Relaxed structures: FeCo2

One point defect at a time was put into FeCo2: Fe vacancy (6-fold site); Co-on-Fe antisite (6-fold site); Co vacancy (6-fold site). The perfect cell has 24 atoms. Its lattice was held, and the atoms relaxed.

FeCo2 (R3m), spin-polarized, relaxed in PBEsol:
{"group": "R3m", "cell": {"a": 4.562, "c": 11.037}, "sites": [["Co", "3a", 0, 0, 0.4991], ["Co", "9b", 0.0001, 0.5, 0.6255], ["Fe", "3a", 0, 0, 0.1253], ["Fe", "3a", 0, 0, 0.7491]]}

A neutral Fe vacancy (6-fold site) in FeCo2 (R3m), 24-atom cell, spin-polarized, relaxed in PBEsol:
{"group": "R3m", "cell": {"a": 9.124, "c": 11.037}, "sites": [["Co", "3a", 0, 0, 0.5197], ["Co", "9b", 0.0368, 0.5184, 0.512], ["Co", "9b", 0.0846, 0.1692, 0.2245], ["Co", "9b", 0.1681, 0.0841, 0.0167], ["Co", "18c", 0.0788, 0.4107, 0.2935], ["Fe", "3a", 0, 0, 0.7496], ["Fe", "9b", 0.0006, 0.5003, 0.1274], ["Fe", "9b", 0.1882, 0.3764, 0.0675]]}

A neutral Co-on-Fe antisite (6-fold site) in FeCo2 (R3m), 24-atom cell, spin-polarized, relaxed in PBEsol:
{"group": "R3m", "cell": {"a": 9.124, "c": 11.037}, "sites": [["Co", "3a", 0, 0, 0.1252], ["Co", "3a", 0, 0, 0.4989], ["Co", "9b", 0.0833, 0.1667, 0.2918], ["Co", "9b", 0.1668, 0.0834, 0.9586], ["Co", "9b", 0.1671, 0.3343, 0.8331], ["Co", "18c", 0.0834, 0.4168, 0.2921], ["Fe", "3a", 0, 0, 0.749], ["Fe", "9b", 0.0004, 0.5002, 0.1253], ["Fe", "9b", 0.002, 0.501, 0.7493]]}

A neutral Co vacancy (6-fold site) in FeCo2 (R3m), 24-atom cell, spin-polarized, relaxed in PBEsol:
23
Lattice="4.5618 2.6338 -3.679 0 5.2675 3.679 4.5618 -2.6338 3.679" pbc="T T T"
Fe 5.295 3.057 -1.98
Co 5.112 1.597 -0.22
Co 3.939 3.628 -0.22
Fe 2.587 1.493 0.561
Fe 7.051 1.088 1.093
Fe 6.314 3.645 1.148
Fe 4.468 5.562 1.093
Fe 4.531 -0.009 1.362
Fe 2.258 3.928 1.362
Co 4.345 2.509 2.083
Co 3.037 0.427 3.044
Co 1.888 2.417 3.044
Co 6.832 2.597 3.14
Co 5.666 4.618 3.14
Co 5.711 0.615 3.192
Co 3.388 4.638 3.192
Co 4.526 -1.338 3.311
Co 1.105 4.589 3.311
Co 7.95 4.59 3.251
Fe 4.474 2.583 4.564
Co 4.379 0.175 5.381
Co 2.341 3.705 5.381
Co 6.585 3.802 5.405
